NbW2S3Se3 (P3m1)

The starting structure is that of WS2 (R3m), with 1/3 of the W replaced by Nb and 1/2 of the S replaced by Se in one ordered arrangement.

How was it computed?
VASP relaxed the cell in r2SCAN+D3(BJ), with PBE PAW potentials (S, Se, Nb_sv, W_sv), a 450 eV cutoff, Gaussian smearing of 0.1 eV. That geometry also served for the hybrid HSE06+D3(BJ) (VASP) and RPA@r2SCAN (VASP).

Computing times, on virtual CPUs of a shared Intel Xeon server
Method | k-points | One run
r2SCAN+D3(BJ) (VASP) | 10×10×2 | not given
r2SCAN+D3(BJ) (GPAW) | 10×10×2 | 4.3 min on 6 CPUs
r2SCAN (VASP) | 10×10×2 | not given
SCAN+rVV10 (VASP) | 10×10×2 | not given
HSE06+D3(BJ) (VASP) | 10×10×2 | not given
HSEsol (VASP) | 10×10×2 | not given
RPA@r2SCAN (VASP) | n/a | not given
PBEsol+DMFT (w2dynamics) | 12×12×2 | not given
One run is the wall time to compute the 9-atom cell from scratch, at fixed geometry with those k-points, plus any analysis of its bands, orbitals and charges, which differs between methods. HSE06+D3(BJ) (VASP) takes its exact exchange from every second k-point along each axis. HSEsol (VASP) takes its exact exchange from every second k-point along each axis. The RPA's time for a cell covers about twenty starts of its program, on the primitive cell and several k-meshes, which count as one run. DMFT's k-points and times are for primitive cells, which can have fewer atoms, and one run covers its bands and all the iterations of its loop.

The formation energy's elemental references include the S8 molecule. The RPA's numerical error is about 5 meV per atom in a crystal with a clear gap and 15 in one without, or at times three times that, so it doesn't resolve smaller differences. HSE06+D3(BJ) tends to make a metal's bands too wide and its moments too large, so a GGA is often nearer to measurement. The density of states is a broadened average over interpolated bands, and can be 20% or more from the value at the Fermi level itself.

Where are the atoms?
The crystal is trigonal (P3m1). Its primitive cell in POSCAR format:
NbW2S3Se3
1.0
3.2855 0 0
-1.6428 2.8454 0
0 0 18.8637
S Se Nb W
3 3 1 2
Direct
0 0 0.7547
0.6667 0.3333 0.9096
0.3333 0.6667 0.4188
0 0 0.5807
0.6667 0.3333 0.0786
0.3333 0.6667 0.2499
0.3333 0.6667 0.6731
0 0 0.9895
0.6667 0.3333 0.339

What does the calculation predict?
Property | Method and value
Formation energy (eV/atom) | r2SCAN+D3(BJ) gives −0.885, RPA@r2SCAN gives −0.872
Volume per atom (Å³) | r2SCAN+D3(BJ) gives 19.59
Density of states at E_F (states/eV per atom) | r2SCAN+D3(BJ) gives 0.30, HSE06+D3(BJ) gives 0.20

It has no band gap in r2SCAN+D3(BJ), and the states at the Fermi level are mainly Nb d. It has none in HSE06+D3(BJ) or HSEsol either. The tight-binding model GFN1-xTB disagrees on the volume per atom, giving 17.47 Å³. Dynamical mean-field theory (PBEsol+DMFT in w2dynamics; U = 3 eV and J = 0.48 eV on Nb d; a static U of 3 eV on S p and 3 eV on Se p) describes the paramagnet at 600 K. Such results depend on U and J, and some true Mott insulators stay metals. The paramagnet is a Fermi liquid. It has a mass enhancement of 1.1 and no large unscreened d moment.